Relaxed structures: Eu2Hf2O7

One point defect at a time was put into Eu2Hf2O7: O vacancy (next to 2 Hf); Eu vacancy. The perfect cell has 44 atoms. Its lattice was held, and the atoms relaxed.

A neutral O vacancy (next to 2 Hf) in Eu2Hf2O7 (Fd-3m), 44-atom cell, spin-polarized, relaxed in PBEsol:
43
Lattice="-5.2594 -5.2594 0 -5.2594 5.2594 0 0 0 -10.5187" pbc="T T T"
O -2.155 -0.017 -10.488
O -5.278 -3.069 -10.38
O -2.852 -2.426 -9.387
Eu -6.665 -1.271 -9.339
Hf -9.125 1.184 -9.256
Eu -3.886 1.308 -9.198
Hf -1.281 -1.224 -9.066
O -5.283 -5.036 -8.147
O -7.866 0.198 -7.987
O -7.763 -2.63 -7.889
O -5.517 2.63 -7.889
O -2.606 -0.198 -7.791
O -5.283 -0.223 -7.631
Hf -6.541 1.224 -6.712
Eu -9.146 -1.308 -6.58
Hf -3.866 -1.184 -6.522
O -2.852 -2.833 -6.391
Eu -1.406 1.271 -6.439
O -5.278 -2.191 -5.399
O -7.415 0.017 -5.29
O -5.356 2.036 -5.253
O -5.243 5.209 -5.212
O -3.01 -0.117 -5.133
O -2.666 2.608 -4.836
Hf -6.568 -1.342 -3.991
Eu -9.203 1.264 -3.922
Hf -3.977 1.322 -3.927
Eu -1.241 -1.226 -3.768
O -5.254 -0.032 -3.06
O -7.904 -0.475 -2.683
O -5.685 -2.63 -2.63
O -2.645 0.475 -2.576
O -7.884 2.63 -2.63
O -4.83 2.63 -2.63
O -5.254 -5.227 -2.199
Eu -6.5 1.226 -1.491
Hf -6.568 -3.918 -1.269
Eu -3.943 -1.264 -1.337
Hf -3.977 3.937 -1.332
O -2.666 2.652 -0.423
O -8.269 0.117 -0.126
O -5.243 0.05 -0.047
O -5.356 3.224 -0.006

A neutral Eu vacancy in Eu2Hf2O7 (Fd-3m), 44-atom cell, spin-polarized, relaxed in PBEsol:
{"group": "P2/m", "cell": {"a": 7.438, "b": 7.438, "c": 10.519, "beta": 90.0}, "sites": [["Eu", "1a", 0, 0, 0], ["Eu", "1f", 0, 0.5, 0.5], ["Eu", "1h", 0.5, 0.5, 0.5], ["Eu", "4o", 0.2579, 0.2495, 0.7551], ["Hf", "1b", 0, 0.5, 0], ["Hf", "1c", 0, 0, 0.5], ["Hf", "1e", 0.5, 0.5, 0], ["Hf", "1g", 0.5, 0, 0.5], ["Hf", "4o", 0.2493, 0.253, 0.2517], ["O", "2m", 0.2232, 0, 0.865], ["O", "2m", 0.2233, 0, 0.1962], ["O", "2m", 0.2507, 0, 0.5836], ["O", "2n", 0.2454, 0.5, 0.3528], ["O", "2n", 0.2489, 0.5, 0.9128], ["O", "2n", 0.2536, 0.5, 0.6296], ["O", "4o", 0.0275, 0.2191, 0.3772], ["O", "4o", 0.0407, 0.2911, 0.1247], ["O", "4o", 0.4556, 0.3075, 0.1352], ["O", "4o", 0.4636, 0.2138, 0.3768]]}
